Relaxed structures: AuSn

The amount of Al in AuSn was varied, by putting it in place of one Sn atom in cells of 32, 16 and 8 atoms. In each cell the atoms and the lattice relaxed.

Al substituting for Sn in AuSn (P63/mmc), 6.25% Al, relaxed in PBEsol (VASP):
{"group": "P-6m2", "cell": {"a": 8.614, "c": 11.054}, "sites": [["Al", "1a", 0, 0, 0], ["Au", "2i", "2/3", "1/3", 0.1255], ["Au", "2i", "2/3", "1/3", 0.3757], ["Au", "6n", 0.1566, 0.3131, 0.1225], ["Au", "6n", 0.1697, 0.3394, 0.3735], ["Sn", "1b", 0, 0, 0.5], ["Sn", "2h", "1/3", "2/3", 0.2396], ["Sn", "3j", 0.001, 0.5005, 0], ["Sn", "3k", 0.0017, 0.5008, 0.5], ["Sn", "6n", 0.333, 0.1665, 0.2515]]}

Al substituting for Sn in AuSn (P63/mmc), 12.5% Al, relaxed in PBEsol (VASP):
{"group": "Fmm2", "cell": {"a": 8.608, "b": 11.073, "c": 14.766}, "sites": [["Al", "4a", 0, 0, 0.5435], ["Au", "8c", 0, 0.1218, 0.3851], ["Au", "8c", 0, 0.1272, 0.8719], ["Au", "16e", 0.2309, 0.1238, 0.6216], ["Sn", "4a", 0, 0, 0.0423], ["Sn", "8b", 0.25, 0.25, 0.4579], ["Sn", "8c", 0, 0.238, 0.2074], ["Sn", "8d", 0.2494, 0, 0.7916]]}

Al substituting for Sn in AuSn (P63/mmc), 25% Al, relaxed in PBEsol (VASP):
8
Lattice="4.2139 0 0 -2.107 3.6494 0 0 0 11.1177" pbc="T T T"
Au 0 0 0.033
Sn 0 2.433 1.478
Au 0 0 2.849
Al 2.107 1.216 4.169
Au 0 0 5.489
Sn 0 2.433 6.86
Au 0 0 8.306
Sn 2.107 1.216 9.728
